Relaxed structures: ThRu2Ge2

One point defect at a time was put into ThRu2Ge2: Ru vacancy; Th vacancy; Ru-on-Th antisite. The perfect cell has 25 atoms. Its lattice was held, and the atoms relaxed.

A neutral Ru vacancy in ThRu2Ge2 (I4/mmm), 25-atom cell, relaxed in r2SCAN:
{"group": "I-4", "cell": {"a": 9.586, "c": 9.92}, "sites": [["Ge", "4e", 0, 0, 0.3684], ["Ge", "8g", 0.0932, 0.6862, 0.8554], ["Ge", "8g", 0.098, 0.6979, 0.1277], ["Ru", "2c", 0, 0.5, 0.25], ["Ru", "8g", 0.1022, 0.1956, 0.7508], ["Ru", "8g", 0.1034, 0.2004, 0.2469], ["Th", "2a", 0, 0, 0], ["Th", "8g", 0.1012, 0.7011, 0.4992]]}

A neutral Ru vacancy in ThRu2Ge2 (I4/mmm), 25-atom cell, relaxed in PBEsol:
{"group": "I-4", "cell": {"a": 9.5, "c": 9.887}, "sites": [["Ge", "4e", 0, 0, 0.3697], ["Ge", "8g", 0.0915, 0.682, 0.8545], ["Ge", "8g", 0.0978, 0.6972, 0.1248], ["Ru", "2c", 0, 0.5, 0.25], ["Ru", "8g", 0.1028, 0.1946, 0.7519], ["Ru", "8g", 0.1041, 0.2003, 0.2461], ["Th", "2a", 0, 0, 0], ["Th", "8g", 0.1019, 0.702, 0.4978]]}

A neutral Th vacancy in ThRu2Ge2 (I4/mmm), 25-atom cell, relaxed in r2SCAN:
{"group": "I4/m", "cell": {"a": 9.586, "c": 9.92}, "sites": [["Ge", "4e", 0, 0, 0.1318], ["Ge", "16i", 0.0978, 0.7044, 0.3671], ["Ru", "4d", 0, 0.5, 0.25], ["Ru", "16i", 0.1004, 0.2007, 0.2434], ["Th", "8h", 0.0985, 0.6975, 0]]}

A neutral Th vacancy in ThRu2Ge2 (I4/mmm), 25-atom cell, relaxed in PBEsol:
{"group": "I4/m", "cell": {"a": 9.5, "c": 9.887}, "sites": [["Ge", "4e", 0, 0, 0.13], ["Ge", "16i", 0.0972, 0.705, 0.369], ["Ru", "4d", 0, 0.5, 0.25], ["Ru", "16i", 0.1007, 0.201, 0.2429], ["Th", "8h", 0.0977, 0.6979, 0]]}

A neutral Ru-on-Th antisite in ThRu2Ge2 (I4/mmm), 25-atom cell, relaxed in r2SCAN:
25
Lattice="-6.4303 -2.1434 -4.9601 -6.4303 -2.1434 4.9601 -2.1434 6.4303 -4.9601" pbc="T T T"
Ru -8.637 2.122 -7.482
Ru -6.492 4.269 -7.421
Ge -6.503 2.083 -6.32
Ge -10.773 2.155 -6.285
Ru -7.353 0.046 -4.962
Th -4.328 4.311 -4.962
Ge -6.497 -2.105 -3.614
Ge -6.503 2.083 -3.603
Ge -10.773 2.155 -3.638
Ru -8.627 -2.119 -2.481
Ru -10.768 -0.007 -2.458
Ru -4.338 2.137 -2.505
Ru -6.492 4.269 -2.502
Ru -8.637 2.122 -2.441
Ru -6.464 -0.013 -2.317
Ge -8.649 -0.011 -1.291
Ge -4.287 0.006 -1.277
Th -10.885 -2.175 -0.002
Th -6.477 -2.114 -0.002
Th -6.475 2.126 -0.002
Ge -8.649 -0.011 1.287
Ge -4.287 0.006 1.274
Ru -6.464 -0.013 2.314
Ru -8.627 -2.119 2.478
Ge -6.497 -2.105 3.611

A neutral Ru-on-Th antisite in ThRu2Ge2 (I4/mmm), 25-atom cell, relaxed in PBEsol:
25
Lattice="-6.3728 -2.1243 -4.9435 -6.3728 -2.1243 4.9435 -2.1243 6.3728 -4.9435" pbc="T T T"
Ru -8.552 2.1 -7.437
Ru -6.43 4.233 -7.4
Ge -6.436 2.071 -6.265
Ge -10.673 2.14 -6.243
Ru -7.377 0.026 -4.945
Th -4.294 4.269 -4.945
Ge -6.434 -2.098 -3.629
Ge -10.673 2.14 -3.647
Ge -6.436 2.071 -3.625
Ru -8.547 -2.094 -2.483
Ru -10.669 -0.002 -2.454
Ru -8.552 2.1 -2.453
Ru -4.296 2.122 -2.493
Ru -6.43 4.233 -2.49
Ru -6.406 -0.013 -2.337
Ge -8.565 -0.008 -1.275
Ge -4.254 0.007 -1.26
Th -10.769 -2.159 -0.002
Th -6.417 -2.098 -0.002
Th -6.419 2.113 -0.002
Ge -8.565 -0.008 1.272
Ge -4.254 0.007 1.257
Ru -6.406 -0.013 2.334
Ru -8.547 -2.094 2.48
Ge -6.434 -2.098 3.626
